Relaxed structures: Zr2S3Se

In Zr2S3Se, one S atom in 12 (site 2 of 3) was replaced by P or As. All runs used one cell of 24 atoms, in which the atoms and the lattice relaxed.

P substituting for S (site 2 of 3) in Zr2S3Se (P3m1), 1 in 12, relaxed in PBE+D3(BJ) (VASP):
{"group": "P3m1", "cell": {"a": 7.246, "c": 11.902}, "sites": [["P", "1a", 0, 0, 0.6501], ["S", "1c", "2/3", "1/3", 0.127], ["S", "1c", "2/3", "1/3", 0.3855], ["S", "3d", 0.1628, 0.3255, 0.3813], ["S", "3d", 0.1691, 0.3383, 0.1217], ["S", "3d", 0.5031, 0.0062, 0.6114], ["Se", "1a", 0, 0, 0.8551], ["Se", "3d", 0.5009, 0.0018, 0.89], ["Zr", "1a", 0, 0, 0.2379], ["Zr", "1c", "2/3", "1/3", 0.7432], ["Zr", "3d", 0.1834, 0.3667, 0.7386], ["Zr", "3d", 0.5003, 0.0005, 0.2574]]}

As substituting for S (site 2 of 3) in Zr2S3Se (P3m1), 1 in 12, relaxed in PBE+D3(BJ) (VASP):
{"group": "P3m1", "cell": {"a": 7.253, "c": 11.854}, "sites": [["As", "1a", 0, 0, 0.6305], ["S", "1c", "2/3", "1/3", 0.1289], ["S", "1c", "2/3", "1/3", 0.3881], ["S", "3d", 0.1615, 0.3229, 0.3834], ["S", "3d", 0.1699, 0.3397, 0.1232], ["S", "3d", 0.5024, 0.0047, 0.6111], ["Se", "1a", 0, 0, 0.8519], ["Se", "3d", 0.5013, 0.0025, 0.8905], ["Zr", "1a", 0, 0, 0.2378], ["Zr", "1c", "2/3", "1/3", 0.7418], ["Zr", "3d", 0.1833, 0.3666, 0.7392], ["Zr", "3d", 0.5004, 0.0008, 0.2597]]}
